AuScTi2O6 (Pmm2)

AuScTi2O6 was built from AuInZr2O6 (Pmm2; itself made from PbTiO3 by substitution) by replacing In by Sc, then replacing Zr by Ti.

PBEsol: plane-wave DFT (VASP), gave the structure
SevenNet-0: machine-learned potential, relaxed for itself

Computing times, on virtual CPUs of a shared server
Method | k-points | One run
PBEsol (VASP) | 6×3×6 | 2.3 min on 1 CPU
SevenNet-0 | n/a | under 1 s on 1 CPU
One run is the wall time to compute the 10-atom cell from scratch, at fixed geometry with those k-points, plus any analysis of its bands, orbitals and charges, which differs between methods.

A machine-learned potential finds that this structure, once disturbed, distorts and gains at least 82 meV per atom. In PBEsol, the valence edge lies off the points of symmetry and was only roughly located, which at times puts the hole mass 10% or more off.

The crystal is orthorhombic (Pmm2). Its primitive cell in extended XYZ format, in Å:
10
Lattice="3.8774 0 0 0 8.0947 0 0 0 3.7769" pbc="T T T"
O 1.939 0 2.042
O 0 2.612 1.803
O 1.939 2.104 0.03
O 1.939 4.047 2.313
O 0 5.482 1.803
O 1.939 5.99 0.03
Ti 1.939 2.101 1.798
Ti 1.939 5.994 1.798
Sc 0 4.047 3.26
Au 0 0 2.571

Sc has 4 O at 2.04 to 2.16 Å; Ti has 6 O at 1.77 to 2.12 Å.

At 0 K, SevenNet-0 finds a vibration that is very soft or unstable.

Band gap (eV): PBEsol gives 1.26
Formation energy (eV/atom): PBEsol gives −2.496, SevenNet-0 gives −2.460
Volume per atom (Å³): PBEsol gives 11.85, SevenNet-0 gives 12.69
Harmonic-mean electron mass (m_e): PBEsol gives 0.856
Harmonic-mean hole mass (m_e): PBEsol gives 1.42

In PBEsol the gap is indirect; the valence edge is mainly Au d and O p; the conduction edge is mainly Ti d.